Computed properties of PdTeI2 (P21/m)

The starting structure is Materials Project mp-573321.

How was it computed?
VASP relaxed the cell in r2SCAN+D3(BJ), with PBE PAW potentials (Pd, Te, I), a 450 eV cutoff, Gaussian smearing of 0.1 eV.

Computing times, on virtual CPUs of a shared Intel Xeon server
Method | k-points | One run
r2SCAN+D3(BJ) (VASP) | 10×6×5 | not given
r2SCAN+D3(BJ) (GPAW) | 10×6×5 | 7.2 min on 8 CPUs
TM (VASP) | 10×6×5 | not given
HSE06+D3(BJ) (VASP) | 10×6×6 | not given
PBEsol+DMFT (w2dynamics) | 8×6×4 | not given
One run is the wall time to compute the 8-atom cell from scratch, at fixed geometry with those k-points, plus any analysis of its bands, orbitals and charges, which differs between methods. HSE06+D3(BJ) (VASP) takes its exact exchange from every second k-point along each axis. DMFT's k-points and times are for primitive cells, which can have fewer atoms, and one run covers its bands and all the iterations of its loop.

The formation energy's elemental references include the I2 molecule. The density of states is a broadened average over interpolated bands, and can be 20% or more from the value at the Fermi level itself. A review of the runs doubts the band gap, density of states and volume per atom, as this method may have relaxed the cell to another structure than the given one.

Where are the atoms?
Monoclinic, P21/m (No. 11), with a = 7.005 Å, b = 4.027 Å, c = 9.344 Å, β = 110.9°
Pd 2e (0.740, 1/4, 0.481)
Te 2e (0.343, 1/4, 0.354)
I 2e (0.143, 1/4, 0.686), 2e (0.293, 3/4, 0.085)

What does the calculation predict?
Property | r2SCAN+D3(BJ)
Formation energy (eV/atom) | −0.452
Volume per atom (Å³) | 30.78
Density of states at E_F (states/eV per atom) | 0.07

It has no band gap in r2SCAN+D3(BJ), and the states at the Fermi level are mainly I p and Pd d. Dynamical mean-field theory (PBEsol+DMFT in w2dynamics; U = 5.2 eV and J = 0.7 eV on Pd d; a static U of 3 eV on I p and 2 eV on Te p) describes the paramagnet at 600 K. Such results depend on U and J, and some true Mott insulators stay metals. The paramagnet is a Fermi liquid. It has a mass enhancement of 1.0 and no large unscreened d moment.